Relaxed structures: CoPt2Ni5

A uniaxial stress strained CoPt2Ni5 along [001]. Positive strain is tensile. The atoms and the rest of the lattice relaxed, so that the only stress is the imposed one.

CoPt2Ni5 (I4/mmm), -1.5% uniaxial strain along [001], spin-polarized, relaxed in PBEsol (VASP):
{"group": "I4/mmm", "cell": {"a": 3.717, "c": 13.503}, "sites": [["Co", "2a", 0, 0, 0], ["Ni", "2b", 0, 0, 0.5], ["Ni", "8g", 0, 0.5, 0.1149], ["Pt", "4e", 0, 0, 0.251]]}

CoPt2Ni5 (I4/mmm), -1.5% uniaxial strain along [001], spin-polarized, relaxed in r2SCAN (VASP):
{"group": "I4/mmm", "cell": {"a": 3.776, "c": 13.353}, "sites": [["Co", "2a", 0, 0, 0], ["Ni", "2b", 0, 0, 0.5], ["Ni", "8g", 0, 0.5, 0.114], ["Pt", "4e", 0, 0, 0.2502]]}

CoPt2Ni5 (I4/mmm), -0.75% uniaxial strain along [001], spin-polarized, relaxed in PBEsol (VASP):
{"group": "I4/mmm", "cell": {"a": 3.706, "c": 13.606}, "sites": [["Co", "2a", 0, 0, 0], ["Ni", "2b", 0, 0, 0.5], ["Ni", "8g", 0, 0.5, 0.115], ["Pt", "4e", 0, 0, 0.2511]]}

CoPt2Ni5 (I4/mmm), -0.75% uniaxial strain along [001], spin-polarized, relaxed in r2SCAN (VASP):
{"group": "I4/mmm", "cell": {"a": 3.764, "c": 13.455}, "sites": [["Co", "2a", 0, 0, 0], ["Ni", "2b", 0, 0, 0.5], ["Ni", "8g", 0, 0.5, 0.1142], ["Pt", "4e", 0, 0, 0.2502]]}

CoPt2Ni5 (I4/mmm), +0.75% uniaxial strain along [001], spin-polarized, relaxed in PBEsol (VASP):
{"group": "I4/mmm", "cell": {"a": 3.685, "c": 13.811}, "sites": [["Co", "2a", 0, 0, 0], ["Ni", "2b", 0, 0, 0.5], ["Ni", "8g", 0, 0.5, 0.1153], ["Pt", "4e", 0, 0, 0.2514]]}

CoPt2Ni5 (I4/mmm), +0.75% uniaxial strain along [001], spin-polarized, relaxed in r2SCAN (VASP):
{"group": "I4/mmm", "cell": {"a": 3.742, "c": 13.658}, "sites": [["Co", "2a", 0, 0, 0], ["Ni", "2b", 0, 0, 0.5], ["Ni", "8g", 0, 0.5, 0.1145], ["Pt", "4e", 0, 0, 0.2503]]}

CoPt2Ni5 (I4/mmm), +1.5% uniaxial strain along [001], spin-polarized, relaxed in PBEsol (VASP):
{"group": "I4/mmm", "cell": {"a": 3.676, "c": 13.914}, "sites": [["Co", "2a", 0, 0, 0], ["Ni", "2b", 0, 0, 0.5], ["Ni", "8g", 0, 0.5, 0.1154], ["Pt", "4e", 0, 0, 0.2515]]}

CoPt2Ni5 (I4/mmm), +1.5% uniaxial strain along [001], spin-polarized, relaxed in r2SCAN (VASP):
{"group": "I4/mmm", "cell": {"a": 3.731, "c": 13.76}, "sites": [["Co", "2a", 0, 0, 0], ["Ni", "2b", 0, 0, 0.5], ["Ni", "8g", 0, 0.5, 0.1146], ["Pt", "4e", 0, 0, 0.2504]]}

CoPt2Ni5 (I4/mmm), +1.5% uniaxial strain along [001], other dimensions held, spin-polarized, relaxed in PBEsol (VASP):
{"group": "I4/mmm", "cell": {"a": 3.696, "c": 13.914}, "sites": [["Co", "2a", 0, 0, 0], ["Ni", "2b", 0, 0, 0.5], ["Ni", "8g", 0, 0.5, 0.1154], ["Pt", "4e", 0, 0, 0.2514]]}

CoPt2Ni5 (I4/mmm), +1.5% uniaxial strain along [001], other dimensions held, spin-polarized, relaxed in r2SCAN (VASP):
{"group": "I4/mmm", "cell": {"a": 3.753, "c": 13.76}, "sites": [["Co", "2a", 0, 0, 0], ["Ni", "2b", 0, 0, 0.5], ["Ni", "8g", 0, 0.5, 0.1146], ["Pt", "4e", 0, 0, 0.2503]]}
